Relaxed structures: Hf3CN2

One point defect at a time was put into Hf3CN2: N-on-C antisite; Hf vacancy (site 1 of 4). The perfect cell has 24 atoms. Its lattice was held, and the atoms relaxed.

Hf3CN2 (P-1), relaxed in r2SCAN (VASP):
{"group": "P-1", "cell": {"a": 3.221, "b": 5.579, "c": 8.513, "alpha": 109.1, "beta": 100.91, "gamma": 90.0}, "sites": [["C", "2i", 0.4149, 0.247, 0.8301], ["Hf", "1c", 0, 0.5, 0], ["Hf", "1d", 0.5, 0, 0], ["Hf", "2i", 0.1656, 0.9969, 0.3311], ["Hf", "2i", 0.3346, 0.4992, 0.6694], ["N", "2i", 0.0846, 0.2503, 0.1696], ["N", "2i", 0.249, 0.746, 0.4987]]}

Hf3CN2 (P-1), relaxed in PBEsol (VASP):
{"group": "P-1", "cell": {"a": 3.205, "b": 5.55, "c": 8.469, "alpha": 109.11, "beta": 100.91, "gamma": 90.0}, "sites": [["C", "2i", 0.4154, 0.2474, 0.8305], ["Hf", "1c", 0, 0.5, 0], ["Hf", "1d", 0.5, 0, 0], ["Hf", "2i", 0.1661, 0.9982, 0.3321], ["Hf", "2i", 0.3344, 0.4998, 0.6687], ["N", "2i", 0.0845, 0.2501, 0.1688], ["N", "2i", 0.2496, 0.7467, 0.4986]]}

A neutral N-on-C antisite in Hf3CN2 (P-1), 24-atom cell, relaxed in r2SCAN (VASP):
24
Lattice="-1.8607 -3.2214 5.2592 1.8607 -3.2214 -5.2592 8.3612 -1.6107 -0.0042" pbc="T T T"
Hf 4.01 -3.219 -3.496
C 2.493 -4.833 -3.063
Hf 0.939 -3.21 -2.634
C 7.719 -3.221 -2.196
Hf 6.203 -4.816 -1.757
N 4.644 -6.441 -1.308
N 4.647 -3.223 -1.296
Hf 3.087 -4.828 -0.897
Hf 3.085 -1.613 -0.903
N 1.562 -6.434 -0.432
N 1.557 -3.23 -0.431
Hf 0.004 -4.833 0.025
Hf 0.001 -1.611 0.001
N 6.795 -4.836 0.42
N 6.795 -1.607 0.42
Hf 5.276 -6.444 0.892
Hf 5.277 -3.221 0.868
N 3.743 -4.821 1.306
N 3.739 -1.622 1.308
Hf 2.144 -3.224 1.757
C 0.63 -4.831 2.187
Hf -0.922 -3.233 2.624
N 5.842 -3.221 3.061
Hf 4.341 -4.849 3.502

A neutral N-on-C antisite in Hf3CN2 (P-1), 24-atom cell, relaxed in PBEsol (VASP):
24
Lattice="-1.851 -3.2052 5.2326 1.851 -3.2052 -5.2326 8.3183 -1.6026 -0.004" pbc="T T T"
Hf 3.998 -3.203 -3.481
C 2.48 -4.808 -3.048
Hf 0.931 -3.198 -2.62
C 7.682 -3.205 -2.185
Hf 6.166 -4.797 -1.747
N 4.616 -6.409 -1.305
N 4.623 -3.206 -1.295
Hf 3.075 -4.804 -0.885
Hf 3.072 -1.604 -0.89
N 1.55 -6.403 -0.431
N 1.546 -3.212 -0.431
Hf 0.002 -4.809 0.016
Hf 0.001 -1.602 0.001
N 6.765 -4.811 0.422
N 6.766 -1.6 0.422
Hf 5.246 -6.412 0.881
Hf 5.247 -3.204 0.865
N 3.721 -4.799 1.303
N 3.717 -1.611 1.303
Hf 2.141 -3.207 1.746
C 0.624 -4.807 2.176
Hf -0.92 -3.212 2.612
N 5.819 -3.205 3.046
Hf 4.315 -4.819 3.486

A neutral Hf vacancy (site 1 of 4) in Hf3CN2 (P-1), 24-atom cell, relaxed in r2SCAN (VASP):
23
Lattice="-1.8607 -3.2214 5.2592 1.8607 -3.2214 -5.2592 8.3612 -1.6107 -0.0042" pbc="T T T"
Hf 0.992 -3.219 -2.636
C 7.7 -6.44 -2.171
C 7.688 -3.225 -2.199
Hf 6.163 -4.807 -1.786
N 4.615 -6.442 -1.306
N 4.669 -3.222 -1.184
Hf 3.071 -4.831 -0.9
Hf 3.071 -1.611 -0.903
N 1.573 -3.221 -0.422
Hf 0.054 -4.868 0.035
Hf 0.07 -1.572 0.034
N 6.795 -4.847 0.404
N 6.81 -1.597 0.415
Hf 5.182 -6.447 0.901
Hf 5.298 -3.215 0.899
N 3.83 -4.764 1.278
N 3.838 -1.677 1.284
Hf 2.117 -3.222 1.756
C 0.595 -4.784 2.206
C 0.599 -1.66 2.206
Hf 7.405 -4.835 2.611
Hf 4.295 -4.86 3.467
N -0.336 -3.223 4.73

A neutral Hf vacancy (site 1 of 4) in Hf3CN2 (P-1), 24-atom cell, relaxed in PBEsol (VASP):
23
Lattice="-1.851 -3.2052 5.2326 1.851 -3.2052 -5.2326 8.3183 -1.6026 -0.004" pbc="T T T"
N 8.625 -4.794 -4.817
Hf 0.98 -3.203 -2.621
C 7.664 -6.408 -2.162
C 7.657 -3.209 -2.186
Hf 6.126 -4.784 -1.775
N 4.592 -6.409 -1.302
N 4.64 -3.206 -1.189
Hf 3.057 -4.808 -0.885
Hf 3.057 -1.602 -0.888
N 1.559 -3.205 -0.422
Hf 0.051 -4.841 0.031
Hf 0.063 -1.566 0.029
N 6.764 -4.822 0.403
Hf 5.163 -6.415 0.89
Hf 5.273 -3.199 0.891
N 3.799 -4.745 1.273
N 3.807 -1.664 1.279
Hf 2.119 -3.205 1.745
C 0.599 -4.767 2.193
C 0.602 -1.645 2.194
Hf 7.37 -4.811 2.596
Hf 4.269 -4.834 3.451
N -0.329 -3.206 4.715
